Relaxed structures: Y6As5Bi

In Y6As5Bi, a fraction x of the As atoms was replaced by P. Every composition used one cell of 12 atoms with 5 of these sites, and the atoms and the lattice relaxed.

Y6As5Bi (C2/m), relaxed in PBEsol (VASP):
{"group": "C2/m", "cell": {"a": 7.151, "b": 12.37, "c": 7.141, "beta": 109.51}, "sites": [["As", "2d", 0, 0.5, 0.5], ["As", "4g", 0, 0.333, 0], ["As", "4h", 0, 0.1628, 0.5], ["Bi", "2a", 0, 0, 0], ["Y", "4i", 0.238, 0.5, 0.2557], ["Y", "8j", 0.2404, 0.3263, 0.7426]]}

Y6As4PBi (C2/m), relaxed in PBEsol (VASP):
{"group": "C2/m", "cell": {"a": 7.125, "b": 12.296, "c": 7.107, "beta": 109.3}, "sites": [["As", "4g", 0, 0.3318, 0], ["As", "4h", 0, 0.1626, 0.5], ["Bi", "2a", 0, 0, 0], ["P", "2d", 0, 0.5, 0.5], ["Y", "4i", 0.2342, 0.5, 0.2576], ["Y", "8j", 0.2373, 0.3284, 0.74]]}

Y6As2P3Bi (C2), relaxed in PBEsol (VASP):
{"group": "C2", "cell": {"a": 7.068, "b": 12.239, "c": 7.041, "beta": 109.76}, "sites": [["As", "2b", 0, 0.1614, 0.5], ["As", "2b", 0, 0.4999, 0.5], ["Bi", "2a", 0, 0.0019, 0], ["P", "2a", 0, 0.3329, 0], ["P", "2a", 0, 0.6662, 0], ["P", "2b", 0, 0.8377, 0.5], ["Y", "4c", 0.235, 0.4977, 0.253], ["Y", "4c", 0.2366, 0.6782, 0.7448], ["Y", "4c", 0.2434, 0.3241, 0.7457]]}

Y6AsP4Bi (C2/m), relaxed in PBEsol (VASP):
{"group": "C2/m", "cell": {"a": 7.031, "b": 12.193, "c": 7.019, "beta": 109.87}, "sites": [["As", "2d", 0, 0.5, 0.5], ["Bi", "2a", 0, 0, 0], ["P", "4g", 0, 0.334, 0], ["P", "4h", 0, 0.1624, 0.5], ["Y", "4i", 0.2385, 0.5, 0.2562], ["Y", "8j", 0.2405, 0.3219, 0.7434]]}

Y6P5Bi (C2/m), relaxed in PBEsol (VASP):
{"group": "C2/m", "cell": {"a": 7.005, "b": 12.112, "c": 6.984, "beta": 109.56}, "sites": [["Bi", "2a", 0, 0, 0], ["P", "2d", 0, 0.5, 0.5], ["P", "4g", 0, 0.3331, 0], ["P", "4h", 0, 0.1623, 0.5], ["Y", "4i", 0.2348, 0.5, 0.2582], ["Y", "8j", 0.2376, 0.3241, 0.741]]}
